Crystal record: Cs4Zn2SnSi (Amm2)

Cs4Zn2SnSi was built from Cs2ZnSi (Cmcm) by replacing 50% of the Si by Sn in an ordered pattern.

HSE06: hybrid DFT (our DFT code), gave the structure
r2SCAN: meta-GGA DFT (our DFT code), relaxed for itself
SevenNet-l3i5: machine-learned potential, relaxed for itself
SCAN: meta-GGA DFT (VASP), relaxed for itself

Computing times, on virtual CPUs of a shared AMD EPYC server
Method | k-points | One run
HSE06 (our DFT code) | 4×4×4 | 1.8 min on 2 CPUs
r2SCAN (our DFT code) | 4×4×4 | 65 s on 1 CPU
SCAN (VASP) | 4×4×4 | not given
MS-B86bl (VASP) | 4×4×4 | not given
HISS (our DFT code) | 3×3×3 | 45 s on 2 CPUs
SevenNet-l3i5 | n/a | under 1 s on 1 CPU
One run is the wall time to compute the 8-atom cell from scratch, at fixed geometry with those k-points, plus any analysis of its bands, orbitals and charges, which differs between methods. Semilocal runs correct the energies, forces and stresses of HISS (our DFT code) for a coarse k-mesh, and a single run's time leaves them out.

Property | HSE06 | r2SCAN | SevenNet-l3i5 | SCAN
Band gap (eV) | 0.89 | 0.74 | n/a | 0.68
Formation energy (eV/atom) | −0.095 | −0.177 | −0.056 | −0.156
Volume per atom (Å³) | 41.94 | 41.03 | 42.26 | 40.65
Harmonic-mean electron mass (m_e) | n/a | 0.469 | n/a | n/a
Harmonic-mean hole mass (m_e) | n/a | 0.73 | n/a | n/a

In HSE06 the gap is direct. Local-orbital LDA in the program CP2K disagrees on the volume per atom, giving 37.07 Å³. MS-B86bl in the program VASP disagrees on the harmonic-mean hole mass, giving 0.92 m_e.

At 0 K, HSE06 finds no imaginary vibration at the zone centre, though SevenNet-l3i5 finds almost no stiffness against one strain.

data_Cs4Zn2SnSi
_symmetry_space_group_name_H-M 'Amm2'
_symmetry_Int_Tables_number 38
_cell_length_a 6.877
_cell_length_b 11.912
_cell_length_c 8.192
_cell_angle_alpha 90
_cell_angle_beta 90
_cell_angle_gamma 90
loop_
_atom_site_label
_atom_site_fract_x
_atom_site_fract_y
_atom_site_fract_z
Sn1 0.5 0 0.2123
Si1 0 0 0.7723
Zn1 0.2277 0 0.9886
Cs1 0.5 0.3379 0.1634
Cs2 0 0.1683 0.3557